Relaxed structures: YSc4N5

A uniaxial stress strained YSc4N5 along [0001]. Positive strain is tensile. Indices refer to the conventional cell of the ordered crystal (R-3m). On the cubic axes of the simpler crystal in which Sc and Y aren't told apart, [0001] is of the type <111>. The atoms and the rest of the lattice relaxed, so that the only stress is the imposed one.

YSc4N5 (R-3m), -1% uniaxial strain along [0001], relaxed in PBEsol (VASP):
{"group": "R-3m", "cell": {"a": 3.225, "c": 39.025}, "sites": [["N", "3a", 0, 0, 0], ["N", "6c", 0, 0, 0.2034], ["N", "6c", 0, 0, 0.3983], ["Sc", "6c", 0, 0, 0.0974], ["Sc", "6c", 0, 0, 0.3009], ["Y", "3b", 0, 0, 0.5]]}

YSc4N5 (R-3m), -0.5% uniaxial strain along [0001], relaxed in PBEsol (VASP):
{"group": "R-3m", "cell": {"a": 3.222, "c": 39.222}, "sites": [["N", "3a", 0, 0, 0], ["N", "6c", 0, 0, 0.2034], ["N", "6c", 0, 0, 0.3983], ["Sc", "6c", 0, 0, 0.0974], ["Sc", "6c", 0, 0, 0.3009], ["Y", "3b", 0, 0, 0.5]]}

YSc4N5 (R-3m), +0.5% uniaxial strain along [0001], relaxed in PBEsol (VASP):
{"group": "R-3m", "cell": {"a": 3.216, "c": 39.617}, "sites": [["N", "3a", 0, 0, 0], ["N", "6c", 0, 0, 0.2034], ["N", "6c", 0, 0, 0.3983], ["Sc", "6c", 0, 0, 0.0974], ["Sc", "6c", 0, 0, 0.3008], ["Y", "3b", 0, 0, 0.5]]}

YSc4N5 (R-3m), +1% uniaxial strain along [0001], relaxed in PBEsol (VASP):
{"group": "R-3m", "cell": {"a": 3.213, "c": 39.814}, "sites": [["N", "3a", 0, 0, 0], ["N", "6c", 0, 0, 0.2033], ["N", "6c", 0, 0, 0.3983], ["Sc", "6c", 0, 0, 0.0975], ["Sc", "6c", 0, 0, 0.3008], ["Y", "3b", 0, 0, 0.5]]}

YSc4N5 (R-3m), +1% uniaxial strain along [0001], other dimensions held, relaxed in PBEsol (VASP):
{"group": "R-3m", "cell": {"a": 3.219, "c": 39.814}, "sites": [["N", "3a", 0, 0, 0], ["N", "6c", 0, 0, 0.2033], ["N", "6c", 0, 0, 0.3983], ["Sc", "6c", 0, 0, 0.0975], ["Sc", "6c", 0, 0, 0.3008], ["Y", "3b", 0, 0, 0.5]]}
